Relaxed structures: VIr

In VIr, one Ir atom in 16 was replaced by Fe or Ni. All runs used one cell of 32 atoms, in which the atoms and the lattice relaxed.

VIr (P4/mmm), relaxed in r2SCAN+rVV10:
{"group": "P4/mmm", "cell": {"a": 2.73, "c": 3.632}, "sites": [["Ir", "1d", 0.5, 0.5, 0.5], ["V", "1a", 0, 0, 0]]}

Fe substituting for Ir in VIr (P4/mmm), 1 in 16, relaxed in r2SCAN:
{"group": "I4/mmm", "cell": {"a": 7.74, "c": 14.453}, "sites": [["Fe", "2b", 0, 0, 0.5], ["Ir", "2a", 0, 0, 0], ["Ir", "4c", 0, 0.5, 0], ["Ir", "4d", 0, 0.5, 0.25], ["Ir", "4e", 0, 0, 0.2417], ["Ir", "8f", 0.25, 0.25, 0.25], ["Ir", "8h", 0.2486, 0.2486, 0.5], ["V", "16n", 0, 0.2385, 0.3771], ["V", "16n", 0, 0.258, 0.1251]]}

Fe substituting for Ir in VIr (P4/mmm), 1 in 16, relaxed in PBEsol:
{"group": "I4/mmm", "cell": {"a": 7.669, "c": 14.508}, "sites": [["Fe", "2b", 0, 0, 0.5], ["Ir", "2a", 0, 0, 0], ["Ir", "4c", 0, 0.5, 0], ["Ir", "4d", 0, 0.5, 0.25], ["Ir", "4e", 0, 0, 0.2474], ["Ir", "8f", 0.25, 0.25, 0.25], ["Ir", "8h", 0.2477, 0.2477, 0.5], ["V", "16n", 0, 0.2435, 0.3771], ["V", "16n", 0, 0.2534, 0.1252]]}

Fe substituting for Ir in VIr (P4/mmm), 1 in 16, relaxed in r2SCAN+rVV10:
{"group": "I4/mmm", "cell": {"a": 7.718, "c": 14.423}, "sites": [["Fe", "2b", 0, 0, 0.5], ["Ir", "2a", 0, 0, 0], ["Ir", "4c", 0, 0.5, 0], ["Ir", "4d", 0, 0.5, 0.25], ["Ir", "4e", 0, 0, 0.2426], ["Ir", "8f", 0.25, 0.25, 0.25], ["Ir", "8h", 0.2485, 0.2485, 0.5], ["V", "16n", 0, 0.2393, 0.3771], ["V", "16n", 0, 0.2572, 0.1251]]}

Fe substituting for Ir in VIr (P4/mmm), 1 in 16, relaxed in HSE06 (doubtful: the cells may differ in a second way, such as a distortion that only some of them made, so their differences needn't come from the stated change):
{"group": "I4/mmm", "cell": {"a": 7.766, "c": 14.225}, "sites": [["Fe", "2b", 0, 0, 0.5], ["Ir", "2a", 0, 0, 0], ["Ir", "4c", 0, 0.5, 0], ["Ir", "4d", 0, 0.5, 0.25], ["Ir", "4e", 0, 0, 0.2279], ["Ir", "8f", 0.25, 0.25, 0.25], ["Ir", "8h", 0.2488, 0.2488, 0], ["V", "16n", 0, 0.2265, 0.3768], ["V", "16n", 0, 0.2684, 0.1244]]}

Ni substituting for Ir in VIr (P4/mmm), 1 in 16, relaxed in r2SCAN:
{"group": "I4/mmm", "cell": {"a": 7.709, "c": 14.576}, "sites": [["Ir", "2a", 0, 0, 0], ["Ir", "4c", 0, 0.5, 0], ["Ir", "4d", 0, 0.5, 0.25], ["Ir", "4e", 0, 0, 0.2545], ["Ir", "8f", 0.25, 0.25, 0.25], ["Ir", "8h", 0.2452, 0.2452, 0.5], ["Ni", "2b", 0, 0, 0.5], ["V", "16n", 0, 0.2476, 0.1256], ["V", "16n", 0, 0.2515, 0.3759]]}

Ni substituting for Ir in VIr (P4/mmm), 1 in 16, relaxed in PBEsol:
{"group": "I4/mmm", "cell": {"a": 7.651, "c": 14.58}, "sites": [["Ir", "2a", 0, 0, 0], ["Ir", "4c", 0, 0.5, 0], ["Ir", "4d", 0, 0.5, 0.25], ["Ir", "4e", 0, 0, 0.2522], ["Ir", "8f", 0.25, 0.25, 0.25], ["Ir", "8h", 0.2454, 0.2454, 0.5], ["Ni", "2b", 0, 0, 0.5], ["V", "16n", 0, 0.2493, 0.1253], ["V", "16n", 0, 0.2498, 0.3759]]}

Ni substituting for Ir in VIr (P4/mmm), 1 in 16, relaxed in r2SCAN+rVV10:
{"group": "I4/mmm", "cell": {"a": 7.688, "c": 14.544}, "sites": [["Ir", "2a", 0, 0, 0], ["Ir", "4c", 0, 0.5, 0], ["Ir", "4d", 0, 0.5, 0.25], ["Ir", "4e", 0, 0, 0.2539], ["Ir", "8f", 0.25, 0.25, 0.25], ["Ir", "8h", 0.2452, 0.2452, 0.5], ["Ni", "2b", 0, 0, 0.5], ["V", "16n", 0, 0.2481, 0.1255], ["V", "16n", 0, 0.2509, 0.3759]]}

Ni substituting for Ir in VIr (P4/mmm), 1 in 16, relaxed in HSE06 (doubtful: the cells may differ in a second way, such as a distortion that only some of them made, so their differences needn't come from the stated change):
{"group": "I4/mmm", "cell": {"a": 7.706, "c": 14.457}, "sites": [["Ir", "2a", 0, 0, 0], ["Ir", "4c", 0, 0.5, 0], ["Ir", "4d", 0, 0.5, 0.25], ["Ir", "4e", 0, 0, 0.2698], ["Ir", "8f", 0.25, 0.25, 0.25], ["Ir", "8h", 0.2439, 0.2439, 0.5], ["Ni", "2b", 0, 0, 0.5], ["V", "16n", 0, 0.2346, 0.1266], ["V", "16n", 0, 0.2636, 0.3762]]}
